Relaxed structures: InAl3P3As

In InAl3P3As, every In atom was replaced by Ga or Sb. Each began in the structure of InAl3P3As, and the atoms and the lattice relaxed within its symmetry.

InAl3P3As (Pmm2), relaxed in PBE (Quantum ESPRESSO):
{"group": "Pmm2", "cell": {"a": 4.006, "b": 4.007, "c": 11.357}, "sites": [["Al", "1a", 0, 0, 0.9931], ["Al", "1d", 0.5, 0.5, 0.2472], ["Al", "1d", 0.5, 0.5, 0.7572], ["As", "1c", 0.5, 0, 0.1202], ["In", "1a", 0, 0, 0.5025], ["P", "1b", 0, 0.5, 0.3632], ["P", "1b", 0, 0.5, 0.8751], ["P", "1c", 0.5, 0, 0.6416]]}

GaAl3P3As (Pmm2), held on the lattice of InAl3P3As, relaxed in PBE (Quantum ESPRESSO):
{"group": "Pmm2", "cell": {"a": 4.008, "b": 4.008, "c": 11.345}, "sites": [["Al", "1a", 0, 0, 0.9931], ["Al", "1d", 0.5, 0.5, 0.2565], ["Al", "1d", 0.5, 0.5, 0.7479], ["As", "1c", 0.5, 0, 0.1249], ["Ga", "1a", 0, 0, 0.5025], ["P", "1b", 0, 0.5, 0.3786], ["P", "1b", 0, 0.5, 0.8704], ["P", "1c", 0.5, 0, 0.6261]]}
